Relaxed structures: Si4C3Ge

The amount of As in Si4C3Ge was varied, by putting it in place of one C atom (site 2 of 3) in cells of 32 and 16 atoms. In each cell the atoms and the lattice relaxed.

Si4C3Ge (Cm), relaxed in LAK (VASP):
{"group": "Cm", "cell": {"a": 12.346, "b": 3.277, "c": 5.764, "beta": 117.4}, "sites": [["C", "2a", 0.0603, 0, 0.399], ["C", "2a", 0.3042, 0.5, 0.4684], ["C", "2a", 0.3231, 0, 0.995], ["Ge", "2a", 0.065, 0.5, 0.8967], ["Si", "2a", 0.2486, 0, 0.5825], ["Si", "2a", 0.2703, 0.5, 0.0981], ["Si", "2a", 0.4796, 0.5, 0.6124], ["Si", "2a", 0.499, 0, 0.1979]]}

As substituting for C (site 2 of 3) in Si4C3Ge (Cm), 8.33% As, relaxed in PBE (VASP):
32
Lattice="0 -6.484 0 2.7657 3.242 -5.2268 9.8865 -3.242 5.2006" pbc="T T T"
C 2.295 -3.271 -3.141
C 2.295 0.029 -3.141
C 5.443 1.621 -2.855
As 5.19 -1.621 -2.76
Si 7.177 -4.863 -2.145
Si 4.062 -3.647 -2.031
Si 7.384 -1.621 -2.011
Si 4.062 0.405 -2.031
Ge 1.076 -4.863 -0.47
Ge 7.464 -3.305 -0.511
Ge 1.124 -1.621 -0.469
Ge 7.464 0.063 -0.511
C 10.463 -4.863 -0.078
C 10.417 -1.621 -0.113
C 4.152 -3.218 0.014
C 4.152 -0.024 0.014
Si 3.246 -4.863 0.205
Si 9.505 -6.468 0.476
Si 9.505 -3.258 0.476
Si 3.204 -1.621 0.532
Si 5.786 -6.493 1.018
Si 5.786 -3.233 1.018
Si 12.022 -1.621 0.977
Si 12.06 -4.863 1.051
C 6.095 -4.863 2.06
C 6.056 -1.621 2.077
C 8.887 -6.482 2.409
C 8.887 -3.244 2.409
Si 7.881 -8.105 3.004
Si 7.889 -4.863 2.989
Si 10.646 -6.488 3.16
Si 10.646 -3.238 3.16

As substituting for C (site 2 of 3) in Si4C3Ge (Cm), 16.7% As, relaxed in PBE (VASP):
16
Lattice="6.448 1.6198 -0.0481 3.5999 -1.6171 5.3091 0.0015 -6.4844 -0.006" pbc="T T T"
C 4.235 -3.218 -0.03
Si 3.324 -4.868 0.188
Si 3.284 -1.616 0.517
Si 5.864 -3.235 1.035
Si 5.84 -0.004 0.978
C 6.083 -4.893 2.065
C 6.033 -1.59 2.081
C 2.716 -1.628 2.381
As 2.472 -4.851 2.48
Si 4.428 -1.623 3.117
Si 7.795 -5.268 3.184
Si 7.757 -1.218 3.197
Si 4.643 -4.857 3.255
Ge 4.731 -6.55 4.819
Ge 4.786 -3.177 4.843
C 7.83 -1.642 5.25

As substituting for C (site 2 of 3) in Si4C3Ge (Cm), 16.7% As, relaxed in LAK (VASP):
16
Lattice="6.4593 1.619 -0.0329 3.6188 -1.6166 5.3217 0.001 -6.4793 -0.0048" pbc="T T T"
C 4.235 -3.218 -0.011
Si 3.327 -4.864 0.192
Si 3.29 -1.614 0.531
Si 5.867 -3.233 1.042
Si 5.842 -0.004 0.991
C 6.086 -4.89 2.077
C 6.038 -1.588 2.086
C 2.752 -1.626 2.396
As 2.494 -4.849 2.496
Si 4.453 -1.62 3.133
Si 7.82 -5.277 3.207
Si 7.788 -1.205 3.219
Si 4.655 -4.853 3.264
Ge 4.751 -6.536 4.831
Ge 4.806 -3.183 4.859
C 7.85 -1.639 5.282
